Relaxed structures: SrAl2HfO6

In SrAl2HfO6, every Sr atom was replaced by Mg, Ca, Sn or Pb. Each began in the structure of SrAl2HfO6, and the atoms and the lattice relaxed within its symmetry.

SnAl2HfO6 (P4/mmm), unstable to distortion according to a learned potential, relaxed in r2SCAN:
{"group": "P4/mmm", "cell": {"a": 3.672, "c": 7.433}, "sites": [["Al", "2g", 0, 0, 0.2442], ["Hf", "1c", 0.5, 0.5, 0], ["O", "1a", 0, 0, 0], ["O", "1b", 0, 0, 0.5], ["O", "4i", 0, 0.5, 0.2142], ["Sn", "1d", 0.5, 0.5, 0.5]]}

SnAl2HfO6 (P4/mmm), unstable to distortion according to a learned potential, relaxed in r2SCAN+rVV10:
{"group": "P4/mmm", "cell": {"a": 3.664, "c": 7.413}, "sites": [["Al", "2g", 0, 0, 0.2446], ["Hf", "1c", 0.5, 0.5, 0], ["O", "1a", 0, 0, 0], ["O", "1b", 0, 0, 0.5], ["O", "4i", 0, 0.5, 0.2145], ["Sn", "1d", 0.5, 0.5, 0.5]]}

CaAl2HfO6 (P4/mmm), held on the lattice of SrAl2HfO6, relaxed in r2SCAN:
{"group": "P4/mmm", "cell": {"a": 3.679, "c": 7.359}, "sites": [["Al", "2g", 0, 0, 0.2478], ["Ca", "1d", 0.5, 0.5, 0.5], ["Hf", "1c", 0.5, 0.5, 0], ["O", "1a", 0, 0, 0], ["O", "1b", 0, 0, 0.5], ["O", "4i", 0, 0.5, 0.2198]]}

CaAl2HfO6 (P4/mmm), held on the lattice of SrAl2HfO6, relaxed in PBE:
{"group": "P4/mmm", "cell": {"a": 3.712, "c": 7.437}, "sites": [["Al", "2g", 0, 0, 0.2476], ["Ca", "1d", 0.5, 0.5, 0.5], ["Hf", "1c", 0.5, 0.5, 0], ["O", "1a", 0, 0, 0], ["O", "1b", 0, 0, 0.5], ["O", "4i", 0, 0.5, 0.2194]]}

CaAl2HfO6 (P4/mmm), held on the lattice of SrAl2HfO6, relaxed in r2SCAN+rVV10:
{"group": "P4/mmm", "cell": {"a": 3.67, "c": 7.34}, "sites": [["Al", "2g", 0, 0, 0.2482], ["Ca", "1d", 0.5, 0.5, 0.5], ["Hf", "1c", 0.5, 0.5, 0], ["O", "1a", 0, 0, 0], ["O", "1b", 0, 0, 0.5], ["O", "4i", 0, 0.5, 0.2201]]}
